Crystal record: Mg6Sb3As (Cm)

This crystal was built from Mg3Sb2 (P-3m1) by replacing 25% of the Sb by As in an ordered pattern.

We optimised the atoms and lattice with plane-wave PBE in VASP, keeping the symmetry. For comparison we relaxed it with the machine-learned potential PET-MAD-S 1.6 and r2SCAN (VASP).

Computing times, on virtual CPUs of a shared server
Method | k-points | One run
PBE (VASP) | 6×6×6 | 2.7 min on 1 CPU
r2SCAN (VASP) | 6×6×6 | 3.5 min on 2 CPUs
PET-MAD-S 1.6 | n/a | under 1 s on 1 CPU
One run is the wall time to compute the 10-atom cell from scratch, at fixed geometry with those k-points, plus any analysis of its bands, orbitals and charges, which differs between methods.

data_Mg6Sb3As
_symmetry_space_group_name_H-M 'Cm'
_symmetry_Int_Tables_number 8
_cell_length_a 16.186
_cell_length_b 4.554
_cell_length_c 7.797
_cell_angle_alpha 90
_cell_angle_beta 117.86
_cell_angle_gamma 90
loop_
_atom_site_label
_atom_site_fract_x
_atom_site_fract_y
_atom_site_fract_z
Mg1 0.9999 0 0.9954
Mg2 0.4964 0 0.5099
Mg3 0.1876 0 0.5148
Mg4 0.6846 0 0.0201
Mg5 0.8218 0 0.5009
Mg6 0.32 0 0.9731
As1 0.3802 0 0.7087
Sb1 0.8871 0 0.2166
Sb2 0.6115 0 0.2834
Sb3 0.1108 0 0.7771

Method | Band gap (eV) | Formation energy (eV/atom) | Volume per atom (Å³)
PBE | 0.20 | −0.415 | 25.41
PET-MAD-S 1.6 | n/a | −0.548 | 24.87
r2SCAN | 0.69 | n/a | 24.96

Local-orbital PBE+D3(BJ) in the program CP2K has no result, as it failed a test of convergence.

At 0 K, PBE finds it unstable against strain, though r2SCAN finds no imaginary vibration at the zone centre.